Relaxed structures: ZrN

The crystal structure of ZrN was changed from P63/mmc to rocksalt or WC type. The composition was held, and the atoms and the lattice relaxed within each structure's symmetry.

ZrN (P-6m2), relaxed in PBE (Quantum ESPRESSO):
{"group": "P-6m2", "cell": {"a": 3.14, "c": 2.922}, "sites": [["N", "1d", "1/3", "2/3", 0.5], ["Zr", "1a", 0, 0, 0]]}
